BaNb2O6 (Pbcn)

This crystal was built from CaNb2O6 (Pbcn) by replacing Ca by Ba.

Structure relaxed by r2SCAN in the program VASP. Also run on that structure: the hybrid HSE06 (VASP). Relaxed separately: PBEsol (VASP) and the machine-learned potential MACE-MPA-0.

Computing times, on virtual CPUs of a shared Intel Xeon server
Method | k-points | One run
r2SCAN (VASP) | 2×4×4 | 6.7 min on 16 CPUs
PBEsol (VASP) | 2×4×4 | 3.6 min on 16 CPUs
B3PW91 (VASP) | 1×2×3 | 20 min on 16 CPUs
HSE06 (VASP) | 1×2×3 | 23 min on 16 CPUs
MACE-MPA-0 | n/a | 1.3 s on 1 CPU
One run is the wall time to compute the 36-atom cell from scratch, at fixed geometry with those k-points, plus any analysis of its bands, orbitals and charges, which differs between methods.

data_BaNb2O6
_symmetry_space_group_name_H-M 'Pbcn'
_symmetry_Int_Tables_number 60
_cell_length_a 15.945
_cell_length_b 6.229
_cell_length_c 5.326
_cell_angle_alpha 90
_cell_angle_beta 90
_cell_angle_gamma 90
loop_
_atom_site_label
_atom_site_fract_x
_atom_site_fract_y
_atom_site_fract_z
O1 0.0963 0.1187 0.8588
O2 0.3879 0.0492 0.0074
O3 0.2461 0.3405 0.0977
Ba1 0 0.234 0.25
Nb1 0.3285 0.1802 0.2852

Ba has 8 O at 2.63 to 2.95 Å; Nb has 5 O at 1.78 to 2.08 Å.

Property | Method and value
Band gap (eV) | r2SCAN gives 4.03, HSE06 gives 5.12, PBEsol gives 3.60
Formation energy (eV/atom) | r2SCAN gives −3.146, PBEsol gives −2.949, MACE-MPA-0 gives −2.917
Volume per atom (Å³) | r2SCAN gives 14.69, PBEsol gives 14.37, MACE-MPA-0 gives 15.43
Bulk modulus (GPa) | MACE-MPA-0 gives 71
Harmonic-mean hole mass (m_e) | r2SCAN gives 2.89, PBEsol gives 3.38

In r2SCAN the gap is direct; the valence edge is mainly O p; the conduction edge is mainly Nb d.

At 0 K, MACE-MPA-0 finds no imaginary vibration in a supercell of 72 atoms.